Relaxed structures from a DFT study of Ga on In's site in In2O3 (Ia-3)

They can include metastable forms and reference structures, such as a clean host or a free molecule. Learned potentials proposed many of the starting structures, and made any amorphous part.

A periodic cell (GaIn31O48), relaxed in r2SCAN:
80
Lattice="0 0 -10.1568 0 10.1568 0 10.1568 0 0" pbc="T T T"
In 2.518 2.861 -10.152
In 7.656 2.156 -10.133
O 8.824 8.873 -9.301
O 3.672 1.347 -9.195
O 6.516 3.726 -9.192
O 1.428 6.441 -9.2
O 9.299 1.331 -8.875
O 0.964 3.675 -8.811
O 6.055 6.514 -8.826
O 4.074 8.734 -8.823
O 1.281 9.301 -8.83
O 6.439 0.959 -8.729
O 3.731 4.107 -8.738
O 8.82 6.077 -8.738
In 5.085 2.541 -7.963
In 0.024 7.658 -8.004
In 7.997 10.131 -7.661
In 2.861 0.008 -7.64
In 2.197 5.09 -7.618
In 7.279 5.085 -7.627
In 0.007 2.519 -7.297
In 5.071 7.625 -7.284
O 1.347 0.964 -6.486
O 8.821 4.1 -6.517
O 3.736 6.054 -6.5
O 6.428 9.191 -6.52
O 4.105 1.422 -6.426
O 6.053 3.658 -6.424
O 0.966 6.519 -6.433
O 9.195 8.726 -6.444
O 8.733 1.335 -6.082
O 1.421 3.733 -6.053
O 6.498 6.421 -6.056
O 3.641 8.823 -6.06
In 5.076 0 -5.08
In 10.155 -0.001 -5.082
In 2.54 2.194 -5.07
In 7.622 2.874 -5.086
In 5.078 5.078 -5.081
In 10.155 5.08 -5.083
In 2.533 7.281 -5.073
In 7.613 7.962 -5.09
O 6.513 1.333 -4.102
O 3.658 3.735 -4.106
O 8.734 6.425 -4.11
O 1.421 8.821 -4.083
O 0.958 1.428 -3.717
O 9.19 3.639 -3.731
O 6.42 4.103 -3.661
O 4.103 6.498 -3.737
O 6.049 8.735 -3.734
O 8.808 9.192 -3.676
O 3.725 0.966 -3.64
O 1.333 6.056 -3.646
In 5.084 2.532 -2.877
In 10.149 7.638 -2.865
In 2.155 0.025 -2.5
In 2.875 5.07 -2.535
In 7.961 5.068 -2.545
In 7.294 10.149 -2.52
In 10.129 2.497 -2.16
In 5.069 7.614 -2.197
O 1.334 4.076 -1.426
O 6.424 6.049 -1.424
O 9.191 6.483 -1.351
O 3.716 9.197 -1.432
O 8.872 0.856 -1.332
O 6.077 1.421 -1.337
O 4.099 3.642 -1.336
O 0.859 8.825 -1.287
O 8.726 3.715 -0.963
O 3.638 6.429 -0.969
O 6.482 8.809 -0.966
O 1.328 1.282 -0.857
Ga 0 0.002 0.001
In 5.076 0 -0.003
In 5.078 5.077 -0.004
In 10.155 5.077 -0.004
In 7.636 7.295 -0.01
In 2.497 7.998 -0.03

A periodic cell (GaIn31O48, charge +2), relaxed in r2SCAN:
80
Lattice="0 0 -10.1568 0 10.1568 0 10.1568 0 0" pbc="T T T"
In 5.105 0.022 -10.151
In 7.617 2.224 -10.055
In 2.564 2.895 -10.113
In 0.018 5.063 -10.149
In 5.13 5.064 -10.149
In 2.732 7.864 -9.988
Ga 0.091 0.084 -9.898
O 3.707 1.348 -9.19
O 6.529 3.755 -9.151
O 1.448 6.438 -9.182
O 8.845 8.901 -9.242
O 9.275 1.384 -8.906
O 1.375 9.229 -8.912
O 0.975 3.675 -8.79
O 8.829 6.066 -8.764
O 6.068 6.534 -8.819
O 4.174 8.771 -8.758
O 6.456 0.98 -8.711
O 3.756 4.124 -8.713
In 0.016 7.614 -7.982
In 5.089 2.556 -7.923
In 2.907 0.024 -7.617
In 2.212 5.071 -7.575
In 7.292 5.102 -7.604
In 7.971 10.125 -7.616
In 0.018 2.546 -7.264
In 5.079 7.596 -7.234
O 1.344 0.936 -6.512
O 8.83 4.108 -6.512
O 3.733 6.052 -6.472
O 9.218 8.721 -6.457
O 6.409 9.181 -6.509
O 4.11 1.425 -6.403
O 6.063 3.656 -6.407
O 0.977 6.519 -6.41
O 8.748 1.342 -6.098
O 1.435 3.722 -6.028
O 6.49 6.396 -6.048
O 3.599 8.819 -6.031
In 2.565 2.196 -5.071
In 7.626 2.871 -5.089
In 0.005 5.066 -5.078
In 5.077 5.059 -5.066
In 7.588 7.931 -5.137
In 5.056 10.144 -5.076
In 0 10.153 -5.084
In 2.527 7.276 -5.028
O 6.504 1.32 -4.122
O 3.667 3.719 -4.088
O 8.688 6.382 -4.133
O 1.399 8.807 -3.922
O 5.986 8.684 -3.756
O 8.728 9.168 -3.804
O 0.987 1.436 -3.735
O 9.203 3.628 -3.725
O 6.434 4.092 -3.651
O 4.093 6.474 -3.719
O 3.756 0.965 -3.591
O 1.312 6.05 -3.623
In 10.029 7.614 -2.969
In 5.124 2.537 -2.871
In 7.223 10.074 -2.617
In 2.164 0.104 -2.482
In 7.97 5.044 -2.544
In 2.889 5.052 -2.539
In 0.072 2.553 -2.197
In 5.065 7.577 -2.2
O 9.086 0.568 -1.605
O 10.08 9.543 -1.565
O 1.372 4.089 -1.399
O 6.479 6.047 -1.412
O 3.564 9.143 -1.353
O 6.233 1.408 -1.342
O 4.146 3.616 -1.318
O 9.263 6.516 -1.347
O 8.768 3.611 -0.978
O 3.692 6.382 -0.955
O 6.445 8.81 -0.982
O 1.356 1.31 -0.792
In 7.651 7.323 -0.003

A periodic cell (GaIn31O48), relaxed in r2SCAN:
80
Lattice="0 0 -10.1568 0 10.1568 0 10.1568 0 0" pbc="T T T"
In 7.621 7.285 -10.151
In 0.037 0.018 -10.132
In 5.055 0.018 -10.135
In 2.532 2.871 -10.143
In 2.558 7.995 -10.121
O 6.49 3.734 -9.186
O 1.428 6.443 -9.185
O 8.77 8.823 -9.189
O 3.557 1.286 -9.107
O 9.19 1.428 -8.816
O 0.963 3.666 -8.818
O 6.03 6.52 -8.821
O 6.419 0.974 -8.734
O 3.734 4.099 -8.732
O 8.813 6.06 -8.728
O 4.072 8.83 -8.748
O 1.429 9.257 -8.657
In 5.054 2.516 -7.958
In 0.03 7.639 -7.959
In 7.964 -0.001 -7.62
In 2.192 5.078 -7.62
In 7.268 5.078 -7.62
Ga 2.887 10.154 -7.619
In 0.031 2.516 -7.281
In 5.054 7.639 -7.284
O 1.43 0.898 -6.583
O 4.073 1.327 -6.492
O 8.813 4.095 -6.512
O 3.734 6.057 -6.508
O 6.418 9.18 -6.505
O 6.03 3.636 -6.42
O 0.963 6.488 -6.422
O 9.189 8.727 -6.423
O 8.771 1.332 -6.052
O 1.429 3.712 -6.054
O 6.491 6.421 -6.054
O 3.557 8.87 -6.134
In 2.559 2.159 -5.118
In 7.622 2.87 -5.089
In 5.075 5.079 -5.081
In 10.154 5.067 -5.083
In 2.532 7.286 -5.097
In 7.617 7.959 -5.079
In 0.038 10.137 -5.108
In 5.055 10.138 -5.105
O 6.495 1.332 -4.129
O 3.651 3.725 -4.126
O 8.731 6.417 -4.111
O 1.429 8.807 -4.094
O 0.977 1.419 -3.768
O 3.74 0.956 -3.669
O 9.184 3.649 -3.742
O 6.419 4.106 -3.659
O 1.338 6.045 -3.661
O 4.102 6.51 -3.742
O 6.034 8.73 -3.743
O 8.819 9.189 -3.661
In 5.076 2.534 -2.894
In 0.002 7.62 -2.874
In 7.272 0 -2.541
In 2.876 5.078 -2.541
In 7.96 5.078 -2.541
In 2.196 10.156 -2.541
In 0.001 2.536 -2.21
In 5.074 7.622 -2.189
O 8.82 0.966 -1.421
O 1.338 4.11 -1.422
O 6.419 6.05 -1.425
O 3.74 9.199 -1.413
O 6.034 1.425 -1.34
O 4.102 3.645 -1.342
O 9.184 6.508 -1.341
O 0.976 8.736 -1.315
O 1.429 1.348 -0.989
O 8.732 3.738 -0.972
O 3.651 6.431 -0.957
O 6.495 8.823 -0.954
In 7.617 2.197 -0.003
In 5.075 5.076 -0.002
In 10.154 5.089 -0.001

A periodic cell (GaIn31O48, charge +2), relaxed in r2SCAN:
80
Lattice="0 0 -10.1568 0 10.1568 0 10.1568 0 0" pbc="T T T"
In 2.544 2.873 -10.149
In 7.632 7.285 -10.149
O 6.497 3.735 -9.175
O 8.821 8.816 -9.171
O 3.592 1.27 -9.104
O 1.414 6.582 -9.138
O 9.143 1.443 -8.847
O 0.972 3.718 -8.832
O 6.023 6.533 -8.827
O 3.969 8.793 -8.78
O 6.393 0.967 -8.723
O 3.732 4.097 -8.736
O 8.803 6.038 -8.731
O 1.234 9.618 -8.197
In 5.062 2.539 -7.954
In 10.088 7.567 -7.876
Ga 3.151 0 -7.617
In 7.95 -0.001 -7.618
In 2.21 5.079 -7.619
In 7.252 5.079 -7.618
In 10.089 2.589 -7.362
In 5.062 7.618 -7.282
O 1.245 0.525 -7.061
O 3.97 1.365 -6.455
O 8.803 4.117 -6.506
O 3.732 6.059 -6.499
O 6.393 9.191 -6.511
O 6.024 3.624 -6.408
O 0.972 6.437 -6.405
O 9.143 8.713 -6.389
O 8.828 1.339 -6.066
O 1.416 3.572 -6.099
O 6.497 6.422 -6.061
O 3.592 8.886 -6.132
In 7.634 2.871 -5.087
In 0.005 5.043 -5.066
In 5.106 5.102 -5.07
In 2.543 7.283 -5.087
In 7.6 7.934 -5.053
In 5.073 10.143 -5.071
In 10.124 10.095 -5.06
In 2.621 2.252 -5.002
O 6.512 1.333 -4.138
O 3.694 3.773 -4.096
O 8.748 6.407 -4.104
O 1.431 8.811 -4.078
O 1.007 1.401 -3.854
O 9.208 3.631 -3.749
O 6.448 4.113 -3.662
O 1.353 6.038 -3.66
O 4.115 6.529 -3.746
O 6.05 8.735 -3.738
O 3.766 0.982 -3.643
O 8.822 9.162 -3.618
In 5.128 2.558 -2.874
In 0.016 7.605 -2.859
In 2.224 0 -2.54
In 7.273 0 -2.539
In 2.895 5.08 -2.539
In 7.981 5.078 -2.54
In 0.015 2.55 -2.221
In 5.125 7.599 -2.203
O 8.821 0.994 -1.46
O 1.352 4.117 -1.42
O 6.447 6.044 -1.418
O 3.765 9.176 -1.435
O 6.051 1.42 -1.34
O 4.114 3.629 -1.333
O 9.207 6.526 -1.331
O 1.006 8.755 -1.226
O 1.431 1.345 -1.002
O 8.749 3.75 -0.976
O 3.693 6.386 -0.982
O 6.512 8.823 -0.941
In 2.62 7.906 -0.075
In 5.073 0.014 -0.007
In 10.123 0.059 -0.019
In 7.601 2.223 -0.027
In 0.006 5.113 -0.015
In 5.105 5.056 -0.008

A periodic cell (GaIn63O96), relaxed in r2SCAN:
160
Lattice="-10.1568 -10.1568 0 -10.1568 0 -10.1568 0 -10.1568 -10.1568" pbc="T T T"
O -11.492 -11.443 -19.45
O -14.255 -13.798 -18.978
O -16.581 -16.204 -18.891
In -13.034 -15.226 -17.778
In -12.315 -10.18 -17.813
In -10.146 -7.639 -17.45
In -15.235 -12.695 -17.432
O -16.58 -14.263 -16.658
O -13.881 -11.123 -16.674
O -16.205 -18.891 -16.581
O -14.262 -16.657 -16.579
O -11.121 -11.587 -16.599
O -8.809 -9.194 -16.65
O -18.891 -16.581 -16.204
O -13.814 -13.894 -16.206
O -11.584 -8.82 -16.235
In -12.695 -17.432 -15.235
In -15.238 -15.237 -15.237
In -17.779 -13.034 -15.226
In -12.697 -12.354 -15.245
In -10.159 -10.154 -15.242
In -7.615 -7.963 -15.234
O -13.798 -18.978 -14.254
O -16.657 -16.579 -14.262
O -11.584 -13.896 -14.269
O -8.739 -11.499 -14.268
O -13.811 -8.817 -14.269
O -11.122 -16.675 -13.881
O -16.206 -13.814 -13.894
O -14.269 -11.584 -13.896
O -9.191 -8.733 -13.891
O -11.127 -6.507 -13.897
O -13.894 -16.206 -13.813
O -18.979 -14.255 -13.798
O -8.817 -14.27 -13.81
O -11.501 -11.127 -13.823
O -6.417 -9.187 -13.806
In -15.226 -17.778 -13.034
In -10.16 -12.699 -13.041
In -17.432 -15.235 -12.694
In -12.354 -15.245 -12.697
In -13.042 -10.16 -12.698
In -7.964 -10.157 -12.697
In -2.863 -10.169 -12.674
In -12.351 -5.079 -12.698
In -15.245 -12.698 -12.354
In -5.079 -12.699 -12.352
In -10.181 -17.814 -12.314
In -10.157 -7.617 -12.35
O -8.82 -16.236 -11.584
O -13.896 -14.269 -11.583
O -16.599 -11.121 -11.587
O -6.422 -11.123 -11.58
O -11.5 -9.192 -11.583
O -8.815 -6.046 -11.575
O -11.443 -19.451 -11.491
O -11.127 -13.824 -11.5
O -9.192 -11.583 -11.499
O -14.269 -8.738 -11.498
O -4.078 -8.73 -11.493
O -6.044 -6.504 -11.496
O -11.12 -3.664 -11.504
O -19.449 -11.493 -11.444
O -11.587 -16.6 -11.121
O -16.675 -13.881 -11.122
O -6.507 -13.897 -11.126
O -13.824 -11.501 -11.127
O -3.664 -11.505 -11.119
O -8.73 -8.814 -11.121
O -11.581 -6.422 -11.123
In -10.154 -15.243 -10.158
In -12.699 -13.042 -10.16
In -7.617 -12.35 -10.156
In -17.814 -12.315 -10.181
In -15.242 -10.159 -10.153
In -10.157 -10.157 -10.156
In -5.072 -10.155 -10.16
Ga 0.002 -10.155 -10.155
In -12.697 -7.964 -10.157
In -7.615 -7.272 -10.153
In -10.16 -5.071 -10.155
In -5.079 -5.078 -10.157
In -12.675 -2.863 -10.168
In -7.64 -17.45 -10.145
In -2.5 -7.998 -10.133
O -8.733 -13.891 -9.191
O -11.584 -11.499 -9.192
O -16.65 -8.809 -9.194
O -6.49 -8.812 -9.186
O -13.807 -6.416 -9.187
O -3.64 -6.433 -9.191
O -8.727 -3.713 -9.193
O -0.863 -8.822 -8.87
O -9.195 -16.65 -8.809
O -14.27 -13.81 -8.817
O -16.236 -11.584 -8.82
O -6.045 -11.575 -8.815
O -11.122 -8.731 -8.814
O -9.187 -6.49 -8.813
O -8.872 -0.862 -8.823
O -11.499 -14.268 -8.738
O -8.814 -11.121 -8.73
O -13.892 -9.191 -8.733
O -3.714 -9.193 -8.726
O -6.418 -6.044 -8.73
O -11.494 -4.078 -8.729
In -10.158 -12.697 -7.964
In -15.235 -7.615 -7.962
In -5.069 -7.616 -7.959
In -10.134 -2.499 -7.999
In -7.963 -15.235 -7.615
In -12.35 -10.156 -7.616
In -7.272 -10.154 -7.614
In -17.451 -10.145 -7.64
In -7.96 -5.069 -7.616
In -2.882 -5.079 -7.619
In -10.154 -7.615 -7.272
In -5.088 -2.535 -7.279
O -13.897 -11.127 -6.507
O -8.813 -9.187 -6.49
O -1.335 -6.059 -6.515
O -11.497 -6.044 -6.503
O -6.42 -4.107 -6.5
O -9.187 -13.807 -6.416
O -11.123 -11.581 -6.422
O -6.045 -8.73 -6.417
O -4.108 -6.5 -6.419
O -9.192 -3.639 -6.433
O -3.657 -3.735 -6.051
O -6.516 -1.335 -6.059
O -6.504 -11.497 -6.044
O -11.576 -8.815 -6.045
O -8.73 -6.417 -6.044
In -12.699 -12.351 -5.079
In -10.155 -10.16 -5.071
In -5.079 -10.157 -5.078
In -7.617 -7.96 -5.068
In -2.536 -7.279 -5.087
In -10.157 -5.078 -5.078
In -5.077 -5.076 -5.076
In 0 -5.078 -5.078
In -7.62 -2.881 -5.079
In -5.079 0 -5.078
O -8.73 -11.494 -4.079
O -6.5 -6.42 -4.107
O -1.423 -3.732 -4.109
O -11.504 -11.119 -3.664
O -9.194 -8.727 -3.713
O -3.735 -6.051 -3.656
O -6.052 -3.657 -3.735
O -4.109 -1.423 -3.732
O -6.434 -9.191 -3.639
In -10.168 -12.675 -2.863
In -5.079 -7.619 -2.881
In -7.999 -10.134 -2.499
In -7.28 -5.088 -2.535
O -3.733 -4.109 -1.423
O -6.059 -6.516 -1.335
O -8.823 -8.871 -0.862
In -5.079 -5.078 0

A periodic cell (GaIn63O96, charge +2), relaxed in r2SCAN:
160
Lattice="-10.1568 -10.1568 0 -10.1568 0 -10.1568 0 -10.1568 -10.1568" pbc="T T T"
In -15.219 -15.216 -20.308
Ga -10.071 -10.063 -20.035
O -11.482 -11.409 -19.346
O -14.243 -13.774 -18.976
O -16.573 -16.19 -18.875
In -13.036 -15.212 -17.784
In -12.368 -10.198 -17.759
In -15.255 -12.705 -17.419
In -10.155 -7.617 -17.432
O -8.845 -9.219 -16.706
O -16.223 -18.875 -16.578
O -14.267 -16.652 -16.581
O -16.592 -14.253 -16.64
O -11.13 -11.602 -16.571
O -13.921 -11.138 -16.645
O -11.59 -8.826 -16.261
O -18.893 -16.583 -16.203
O -13.823 -13.901 -16.198
In -12.706 -17.43 -15.252
In -15.249 -15.244 -15.241
In -17.811 -13.028 -15.194
In -12.715 -12.367 -15.222
In -10.17 -10.172 -15.234
In -7.626 -7.965 -15.235
O -13.832 -18.985 -14.292
O -16.666 -16.584 -14.267
O -11.588 -13.902 -14.264
O -8.743 -11.507 -14.268
O -13.821 -8.829 -14.273
O -11.13 -16.671 -13.896
O -16.238 -13.825 -13.887
O -14.298 -11.589 -13.881
O -9.196 -8.741 -13.92
O -11.139 -6.517 -13.907
O -13.902 -16.219 -13.818
O -8.826 -14.281 -13.815
O -19.017 -14.25 -13.795
O -11.518 -11.138 -13.805
O -6.418 -9.194 -13.801
In -15.22 -17.789 -13.042
In -10.165 -12.717 -13.035
In -2.955 -10.226 -12.778
In -17.452 -15.263 -12.718
In -12.358 -15.262 -12.711
In -13.06 -10.161 -12.699
In -7.963 -10.171 -12.702
In -12.368 -5.089 -12.704
In -10.106 -17.745 -12.354
In -15.264 -12.724 -12.365
In -5.092 -12.716 -12.355
In -10.165 -7.627 -12.371
O -11.272 -19.691 -11.795
O -8.812 -16.208 -11.566
O -13.89 -14.288 -11.59
O -6.408 -11.118 -11.572
O -11.521 -9.177 -11.593
O -8.814 -6.059 -11.587
O -11.137 -13.877 -11.5
O -9.192 -11.601 -11.504
O -16.819 -11.188 -11.529
O -14.288 -8.745 -11.502
O -3.954 -8.742 -11.51
O -6.036 -6.55 -11.498
O -11.037 -3.566 -11.491
O -11.571 -16.727 -11.146
O -16.641 -13.941 -11.13
O -6.497 -13.893 -11.12
O -13.918 -11.516 -11.131
O -3.648 -11.49 -11.137
O -8.744 -8.824 -11.145
O -11.584 -6.393 -11.142
In -12.726 -13.051 -10.166
In -7.619 -12.352 -10.153
In -10.17 -10.163 -10.178
In -5.068 -10.166 -10.151
In -15.252 -10.131 -10.16
In -12.699 -7.947 -10.164
In -7.622 -7.296 -10.164
In -10.151 -5.083 -10.173
In -5.067 -5.12 -10.169
In -12.651 -2.821 -10.162
In -7.614 -17.41 -10.124
In -10.166 -15.247 -10.143
In -2.559 -7.959 -10.078
In -17.616 -12.454 -10.013
O -8.737 -13.895 -9.183
O -11.609 -11.504 -9.235
O -16.653 -8.81 -9.189
O -6.484 -8.824 -9.193
O -13.802 -6.402 -9.195
O -3.656 -6.422 -9.164
O -8.729 -3.717 -9.189
O -0.899 -8.772 -8.914
O -8.801 -0.929 -8.914
O -9.2 -16.647 -8.8
O -14.293 -13.821 -8.83
O -16.166 -11.554 -8.782
O -6.051 -11.578 -8.799
O -11.126 -8.732 -8.834
O -9.193 -6.493 -8.825
O -11.489 -4.082 -8.766
O -11.515 -14.277 -8.742
O -8.827 -11.118 -8.747
O -13.9 -9.172 -8.74
O -3.721 -9.192 -8.715
O -6.429 -6.06 -8.74
In -10.162 -12.698 -7.983
In -15.227 -7.602 -7.957
In -10.165 -2.539 -7.969
In -5.105 -7.621 -7.938
In -7.963 -15.22 -7.601
In -12.362 -10.156 -7.645
In -7.293 -10.168 -7.615
In -17.428 -10.128 -7.628
In -7.964 -5.105 -7.606
In -2.891 -5.084 -7.614
In -10.172 -7.616 -7.288
In -5.082 -2.561 -7.263
O -11.125 -11.576 -6.468
O -13.916 -11.129 -6.534
O -8.828 -9.201 -6.48
O -1.351 -6.065 -6.514
O -11.501 -6.033 -6.52
O -6.429 -4.118 -6.507
O -9.207 -13.795 -6.399
O -6.066 -8.748 -6.412
O -4.122 -6.516 -6.413
O -9.188 -3.653 -6.441
O -11.594 -8.806 -6.067
O -8.746 -6.431 -6.054
O -3.674 -3.766 -6.065
O -6.538 -1.344 -6.076
O -6.562 -11.493 -6.01
In -12.736 -12.372 -5.159
In -5.106 -10.168 -5.062
In -10.181 -10.145 -5.094
In -7.616 -7.956 -5.087
In -2.552 -7.294 -5.088
In -10.168 -5.077 -5.088
In -5.096 -5.096 -5.075
In -0.012 -5.092 -5.084
In -7.628 -2.889 -5.078
In -5.11 -0.006 -5.103
O -6.52 -6.427 -4.104
O -1.486 -3.764 -4.131
O -8.785 -11.491 -3.918
O -11.603 -11.136 -3.819
O -4.175 -1.462 -3.774
O -9.187 -8.705 -3.728
O -3.752 -6.057 -3.654
O -6.061 -3.67 -3.741
O -6.432 -9.187 -3.613
In -10.3 -12.673 -2.972
In -5.085 -7.61 -2.88
In -8.019 -10.038 -2.485
In -7.277 -5.077 -2.535
O -10.331 -10.728 -1.519
O -3.698 -4.085 -1.419
O -6.051 -6.497 -1.33
O -8.815 -8.835 -0.8

A periodic cell (GaIn31O48, charge +2), relaxed in HSE06:
80
Lattice="0 0 -10.1568 0 10.1568 0 10.1568 0 0" pbc="T T T"
In 0.027 5.065 -10.153
In 5.143 5.051 -10.151
In 7.654 7.322 -10.151
In 5.107 0.019 -10.145
In 7.627 2.206 -10.094
In 2.575 2.889 -10.123
In 2.744 7.855 -9.985
Ga 0.118 0.084 -9.857
O 3.713 1.339 -9.185
O 6.537 3.735 -9.163
O 1.451 6.445 -9.175
O 8.813 8.861 -9.173
O 9.288 1.371 -8.93
O 1.376 9.223 -8.917
O 0.986 3.674 -8.796
O 8.834 6.047 -8.772
O 6.073 6.516 -8.812
O 6.473 0.976 -8.719
O 3.759 4.111 -8.72
O 4.171 8.767 -8.742
In 0.002 7.597 -7.965
In 5.098 2.548 -7.932
In 2.904 0.018 -7.611
In 2.22 5.066 -7.578
In 7.297 5.086 -7.615
In 7.967 10.113 -7.605
In 0.023 2.543 -7.274
In 5.083 7.582 -7.231
O 1.341 0.93 -6.512
O 8.833 4.1 -6.513
O 3.737 6.052 -6.468
O 6.407 9.165 -6.497
O 4.109 1.415 -6.413
O 6.067 3.652 -6.415
O 0.985 6.507 -6.413
O 9.228 8.722 -6.433
O 8.753 1.344 -6.112
O 1.435 3.714 -6.041
O 6.498 6.387 -6.05
O 3.591 8.813 -6.019
In 10.153 0.002 -5.072
In 2.57 2.198 -5.081
In 7.63 2.87 -5.094
In 0.011 5.061 -5.08
In 5.083 5.055 -5.07
In 7.593 7.921 -5.13
In 5.054 10.139 -5.077
In 2.526 7.274 -5.02
O 6.497 1.326 -4.134
O 3.67 3.72 -4.096
O 8.698 6.377 -4.126
O 1.387 8.811 -3.862
O 8.724 9.155 -3.799
O 1.006 1.438 -3.745
O 9.206 3.634 -3.732
O 6.439 4.088 -3.655
O 4.1 6.468 -3.714
O 5.982 8.691 -3.748
O 3.767 0.972 -3.606
O 1.325 6.051 -3.641
In 10.023 7.618 -2.965
In 5.122 2.541 -2.876
In 7.201 10.086 -2.626
In 2.195 0.123 -2.487
In 7.977 5.043 -2.546
In 2.894 5.052 -2.544
In 0.08 2.56 -2.204
In 5.08 7.567 -2.197
O 9.012 0.695 -1.709
O 9.852 9.69 -1.463
O 1.38 4.1 -1.399
O 6.503 6.049 -1.404
O 6.196 1.404 -1.346
O 4.146 3.626 -1.327
O 9.285 6.54 -1.343
O 3.541 9.133 -1.342
O 8.775 3.628 -0.989
O 3.72 6.381 -0.952
O 6.432 8.806 -0.976
O 1.381 1.317 -0.832

A periodic cell (GaIn31O48), relaxed in HSE06:
80
Lattice="0 0 -10.1568 0 10.1568 0 10.1568 0 0" pbc="T T T"
In 7.654 2.155 -10.14
In 2.518 2.866 -10.144
O 8.817 8.868 -9.295
O 3.679 1.351 -9.194
O 6.516 3.725 -9.189
O 1.422 6.449 -9.196
O 9.291 1.338 -8.87
O 0.963 3.679 -8.808
O 6.055 6.512 -8.823
O 4.076 8.741 -8.817
O 1.286 9.294 -8.822
O 6.447 0.963 -8.736
O 3.732 4.11 -8.735
O 8.814 6.079 -8.743
In 5.089 2.542 -7.964
In 0.018 7.655 -8.005
In 8.001 10.137 -7.657
In 2.865 0.013 -7.639
In 2.193 5.09 -7.617
In 7.278 5.085 -7.626
In 0.013 2.521 -7.293
In 5.069 7.623 -7.282
O 1.351 0.965 -6.48
O 8.82 4.1 -6.515
O 3.733 6.054 -6.499
O 9.192 8.733 -6.451
O 6.43 9.186 -6.519
O 4.108 1.423 -6.426
O 6.053 3.66 -6.424
O 0.969 6.516 -6.434
O 8.74 1.341 -6.081
O 6.495 6.421 -6.057
O 3.643 8.821 -6.059
O 1.422 3.733 -6.049
In -0.001 -0.001 -5.081
In 5.077 0 -5.081
In 2.541 2.195 -5.069
In 7.622 2.877 -5.089
In 5.077 5.078 -5.081
In 10.155 5.078 -5.081
In 2.532 7.279 -5.074
In 7.613 7.961 -5.093
O 6.512 1.335 -4.103
O 3.659 3.735 -4.104
O 8.732 6.423 -4.113
O 1.414 8.814 -4.081
O 0.962 1.423 -3.71
O 9.185 3.639 -3.728
O 6.421 4.102 -3.662
O 4.101 6.496 -3.738
O 6.046 8.733 -3.736
O 8.804 9.191 -3.682
O 3.724 0.97 -3.642
O 1.335 6.056 -3.647
In 5.085 2.533 -2.88
In 10.142 7.636 -2.87
In 2.153 0.018 -2.504
In 2.876 5.071 -2.536
In 7.961 5.067 -2.545
In 7.29 10.142 -2.523
In 10.136 2.501 -2.157
In 5.066 7.614 -2.198
O 1.341 4.077 -1.418
O 6.422 6.046 -1.426
O 9.191 6.476 -1.354
O 3.708 9.194 -1.426
O 8.867 0.864 -1.34
O 6.078 1.415 -1.344
O 4.099 3.644 -1.338
O 0.865 8.817 -1.293
O 8.732 3.708 -0.966
O 3.639 6.431 -0.973
O 6.476 8.804 -0.967
O 1.337 1.288 -0.866
Ga 0.001 0.002 -0.001
In 5.077 -0.001 -0.003
In 5.077 5.078 -0.002
In 10.155 5.078 -0.002
In 7.636 7.29 -0.016
In 2.5 8.002 -0.022

A periodic cell (GaIn31O48, charge +1, net moment 1 μB), relaxed in HSE06:
80
Lattice="0 0 -10.1568 0 10.1568 0 10.1568 0 0" pbc="T T T"
In 2.52 2.872 -10.152
O 8.822 8.871 -9.286
O 3.679 1.348 -9.197
O 6.516 3.729 -9.191
O 1.413 6.504 -9.179
O 9.272 1.351 -8.883
O 0.966 3.7 -8.812
O 8.799 6.061 -8.761
O 6.046 6.517 -8.827
O 4.03 8.734 -8.815
O 1.232 9.384 -8.811
O 6.439 0.964 -8.742
O 3.73 4.11 -8.742
In 5.093 2.554 -7.967
In 10.109 7.598 -7.982
In 7.985 10.142 -7.652
In 2.958 0.036 -7.61
In 2.202 5.086 -7.61
In 7.272 5.081 -7.624
In 0.001 2.527 -7.308
In 5.07 7.607 -7.275
O 1.342 0.897 -6.548
O 8.821 4.1 -6.521
O 3.731 6.053 -6.495
O 6.424 9.177 -6.522
O 4.12 1.435 -6.413
O 6.057 3.654 -6.427
O 0.969 6.505 -6.43
O 9.194 8.732 -6.449
O 8.757 1.335 -6.086
O 1.419 3.696 -6.061
O 6.499 6.415 -6.059
O 3.646 8.818 -6.044
In 2.553 2.193 -5.069
In 7.626 2.871 -5.095
In 0 5.065 -5.082
In 5.082 5.071 -5.083
In 2.534 7.274 -5.06
In 7.614 7.946 -5.089
In 10.151 10.145 -5.069
In 5.091 10.152 -5.069
O 6.519 1.33 -4.109
O 3.662 3.731 -4.113
O 8.738 6.416 -4.112
O 1.417 8.809 -4.013
O 0.975 1.417 -3.736
O 9.188 3.636 -3.739
O 6.424 4.097 -3.668
O 4.105 6.49 -3.741
O 6.058 8.726 -3.74
O 8.816 9.175 -3.666
O 3.733 0.969 -3.642
O 1.335 6.048 -3.65
In 5.093 2.536 -2.887
In 10.143 7.618 -2.859
In 2.88 5.053 -2.552
In 7.96 5.063 -2.555
In 2.178 0.041 -2.49
In 7.284 10.14 -2.534
In 10.14 2.518 -2.18
In 5.085 7.598 -2.215
O 8.852 0.884 -1.371
O 6.077 1.412 -1.352
O 1.343 4.084 -1.419
O 6.434 6.045 -1.427
O 9.197 6.49 -1.352
O 3.712 9.178 -1.427
O 4.102 3.635 -1.343
O 0.888 8.82 -1.173
O 8.734 3.713 -0.978
O 3.659 6.402 -0.991
O 6.472 8.805 -0.97
O 1.323 1.296 -0.881
In 5.081 0.005 -0.014
Ga 10.072 0.058 -0.039
In 7.635 2.173 0.001
In 5.09 5.064 -0.01
In 10.155 5.079 -0.013
In 7.626 7.294 -0.017
In 2.572 7.935 -0.048
